Y2PdCd (P4/mmm)

This crystal was built from Y2PdAg (P4/mmm) by replacing Ag by Cd.

How was it computed?
The DFT code relaxed the cell in r2SCAN, with the DFT code's soft PAW datasets, plane waves to 500 eV, Gaussian smearing of 0.1 eV. A copy was also relaxed with PBEsol.

Computing times, on virtual CPUs of a shared Intel Xeon server
Method | k-points | One run
r2SCAN | 12×12×6 | 62 s on 1 CPU
PBEsol | 12×12×6 | 40 s on 1 CPU
HSE12s | 10×10×5 | 65 s on 6 CPUs
PBEsol+DMFT (w2dynamics) | 14×14×6 | not given
One run is the wall time to compute the 4-atom cell from scratch, at fixed geometry with those k-points, plus any analysis of its bands, orbitals and charges, which differs between methods. DMFT's k-points and times are for primitive cells, which can have fewer atoms, and one run covers its bands and all the iterations of its loop.

The plasma energy is the unscreened one, from the bands' slopes on the Fermi surface, which was sampled on a fine grid of its own, and not on the k-mesh. It is not the plasmon's energy, which is shifted by transitions between bands. Among metals that have been measured, Drude fits to optical data mostly come within 10% of such values for simple and noble metals. They are up to about 40% lower for transition metals and their compounds, and lower still for strongly correlated ones. The mean over directions is a root mean square. The product ρλ of resistivity and mean free path follows from the Fermi surface alone, which was sampled on a fine grid of its own, and not on the k-mesh. It assumes one mean free path λ for all electrons, and gives neither ρ nor λ by itself. The smaller it is, the less resistivity a thin film's or wire's surfaces add. As a guide to real films it is rough: among metals that have been measured, fits to resistivity against thickness match it for some, and are larger for most, at times tenfold. The mean over directions is a harmonic one.

Where are the atoms?
The crystal is tetragonal, P4/mmm (No. 123), with a = 3.566 Å, c = 7.461 Å. Its sites are Y 2g (0, 0, 0.226); Pd 1c (1/2, 1/2, 0); Cd 1d (1/2, 1/2, 1/2).

What does the calculation predict?
Method | Formation energy (eV/atom) | Volume per atom (Å³) | Drude plasma energy (mean over directions), in eV | Resistivity times mean free path, ρλ (mean over directions), in 10⁻¹⁶ Ω m²
r2SCAN | −0.655 | 23.72 | 4.60 | 13.9
PBEsol | −0.617 | 22.90 | 4.33 | 14.2

It has no band gap in r2SCAN. It has none in HSE12s either. Dynamical mean-field theory (PBEsol+DMFT in w2dynamics; U = 5.1 eV and J = 0.7 eV on Pd d) describes the paramagnet at 600 K. Such results depend on U and J. The paramagnet is a Fermi liquid. It has a mass enhancement of 1.0 and no large unscreened d moment.

What is known of its stability?
At 0 K, PBEsol finds an imaginary vibration in a supercell of 128 atoms, which may only come from too few k-points.